Relaxed structures: Ba3AlN3

In Ba3AlN3, one Al atom in 6 was replaced by In or Sn. All runs used one cell of 42 atoms, in which the atoms and the lattice relaxed.

Ba3AlN3 (P63/m), relaxed in r2SCAN+rVV10:
{"group": "P6_3/m", "cell": {"a": 8.033, "c": 5.656}, "sites": [["Al", "2c", "1/3", "2/3", 0.25], ["Ba", "6h", 0.0704, 0.7086, 0.75], ["N", "6h", 0.118, 0.6925, 0.25]]}

In substituting for Al in Ba3AlN3 (P63/m), 1 in 6, relaxed in r2SCAN:
{"group": "R3", "cell": {"a": 14.106, "c": 17.038}, "sites": [["Al", "3a", 0, 0, 0.2502], ["Al", "3a", 0, 0, 0.5829], ["Al", "9b", 0.0004, 0.3341, 0.0834], ["Ba", "9b", 0.071, 0.5203, 0.584], ["Ba", "9b", 0.0757, 0.5228, 0.2496], ["Ba", "9b", 0.077, 0.5253, 0.9165], ["Ba", "9b", 0.1901, 0.1134, 0.4174], ["Ba", "9b", 0.1928, 0.1154, 0.748], ["Ba", "9b", 0.1932, 0.1149, 0.0847], ["In", "3a", 0, 0, 0.9165], ["N", "9b", 0.0623, 0.4832, 0.7497], ["N", "9b", 0.0634, 0.4832, 0.4191], ["N", "9b", 0.0635, 0.4843, 0.0812], ["N", "9b", 0.1503, 0.0883, 0.5826], ["N", "9b", 0.1505, 0.0869, 0.2502], ["N", "9b", 0.1714, 0.103, 0.9171]]}

In substituting for Al in Ba3AlN3 (P63/m), 1 in 6, relaxed in PBEsol:
{"group": "R3", "cell": {"a": 13.922, "c": 16.85}, "sites": [["Al", "3a", 0, 0, 0.2504], ["Al", "3a", 0, 0, 0.5828], ["Al", "9b", 0.0001, 0.334, 0.0834], ["Ba", "9b", 0.0706, 0.5204, 0.584], ["Ba", "9b", 0.075, 0.5228, 0.2495], ["Ba", "9b", 0.076, 0.5253, 0.9165], ["Ba", "9b", 0.1904, 0.1144, 0.4173], ["Ba", "9b", 0.1926, 0.1163, 0.748], ["Ba", "9b", 0.1931, 0.1158, 0.0848], ["In", "3a", 0, 0, 0.9165], ["N", "9b", 0.0643, 0.4857, 0.7498], ["N", "9b", 0.0652, 0.4867, 0.0812], ["N", "9b", 0.0654, 0.486, 0.4191], ["N", "9b", 0.1529, 0.0889, 0.5825], ["N", "9b", 0.1531, 0.0875, 0.2504], ["N", "9b", 0.1733, 0.1028, 0.9171]]}

In substituting for Al in Ba3AlN3 (P63/m), 1 in 6, relaxed in r2SCAN+rVV10:
{"group": "R3", "cell": {"a": 13.933, "c": 17.064}, "sites": [["Al", "3a", 0, 0, 0.5836], ["Al", "3a", 0, 0, 0.9161], ["Al", "9b", 0.0001, 0.334, 0.4167], ["Ba", "9b", 0.0682, 0.5188, 0.9174], ["Ba", "9b", 0.0733, 0.5213, 0.5829], ["Ba", "9b", 0.0736, 0.524, 0.2498], ["Ba", "9b", 0.189, 0.1153, 0.7505], ["Ba", "9b", 0.1914, 0.1175, 0.0814], ["Ba", "9b", 0.192, 0.1169, 0.4181], ["In", "3a", 0, 0, 0.2499], ["N", "9b", 0.0633, 0.4849, 0.0831], ["N", "9b", 0.0642, 0.4861, 0.4144], ["N", "9b", 0.0646, 0.4854, 0.7526], ["N", "9b", 0.1522, 0.0896, 0.9159], ["N", "9b", 0.1524, 0.088, 0.5836], ["N", "9b", 0.1732, 0.1045, 0.2505]]}

Sn substituting for Al in Ba3AlN3 (P63/m), 1 in 6, relaxed in r2SCAN:
{"group": "R3", "cell": {"a": 14.141, "c": 16.98}, "sites": [["Al", "3a", 0, 0, 0.5845], ["Al", "3a", 0, 0, 0.9172], ["Al", "9b", 0.0002, 0.3334, 0.4172], ["Ba", "9b", 0.0672, 0.5196, 0.9183], ["Ba", "9b", 0.0762, 0.523, 0.5825], ["Ba", "9b", 0.0776, 0.526, 0.2504], ["Ba", "9b", 0.1907, 0.1137, 0.7517], ["Ba", "9b", 0.1907, 0.1126, 0.4174], ["Ba", "9b", 0.1934, 0.118, 0.0795], ["N", "9b", 0.062, 0.4828, 0.7526], ["N", "9b", 0.0629, 0.4836, 0.083], ["N", "9b", 0.0643, 0.4832, 0.4159], ["N", "9b", 0.1498, 0.0879, 0.9165], ["N", "9b", 0.1502, 0.0865, 0.5841], ["N", "9b", 0.1659, 0.1007, 0.2523], ["Sn", "3a", 0, 0, 0.2343]]}

Sn substituting for Al in Ba3AlN3 (P63/m), 1 in 6, relaxed in PBEsol:
{"group": "R3", "cell": {"a": 13.932, "c": 16.818}, "sites": [["Al", "3a", 0, 0, 0.2514], ["Al", "3a", 0, 0, 0.5835], ["Al", "9b", 0, 0.333, 0.7506], ["Ba", "9b", 0.0664, 0.5194, 0.5851], ["Ba", "9b", 0.0749, 0.5228, 0.2488], ["Ba", "9b", 0.0762, 0.5258, 0.9171], ["Ba", "9b", 0.1908, 0.1141, 0.0841], ["Ba", "9b", 0.1909, 0.115, 0.4182], ["Ba", "9b", 0.1927, 0.1191, 0.746], ["N", "9b", 0.0646, 0.4863, 0.4194], ["N", "9b", 0.0651, 0.486, 0.7499], ["N", "9b", 0.066, 0.4859, 0.0826], ["N", "9b", 0.1526, 0.0887, 0.5829], ["N", "9b", 0.153, 0.0873, 0.2509], ["N", "9b", 0.1686, 0.1015, 0.9191], ["Sn", "3a", 0, 0, 0.9012]]}

Sn substituting for Al in Ba3AlN3 (P63/m), 1 in 6, relaxed in r2SCAN+rVV10:
{"group": "R3", "cell": {"a": 13.954, "c": 17.019}, "sites": [["Al", "3a", 0, 0, 0.5845], ["Al", "3a", 0, 0, 0.9169], ["Al", "9b", 0, 0.3332, 0.0839], ["Ba", "9b", 0.064, 0.5179, 0.9183], ["Ba", "9b", 0.0734, 0.5213, 0.5823], ["Ba", "9b", 0.074, 0.5246, 0.2503], ["Ba", "9b", 0.1893, 0.1147, 0.4174], ["Ba", "9b", 0.1895, 0.1158, 0.7514], ["Ba", "9b", 0.192, 0.1207, 0.0795], ["N", "9b", 0.0631, 0.4852, 0.7528], ["N", "9b", 0.0639, 0.4855, 0.0831], ["N", "9b", 0.065, 0.4851, 0.4158], ["N", "9b", 0.1518, 0.0893, 0.9164], ["N", "9b", 0.1522, 0.0878, 0.5841], ["N", "9b", 0.1679, 0.1022, 0.2523], ["Sn", "3a", 0, 0, 0.2352]]}
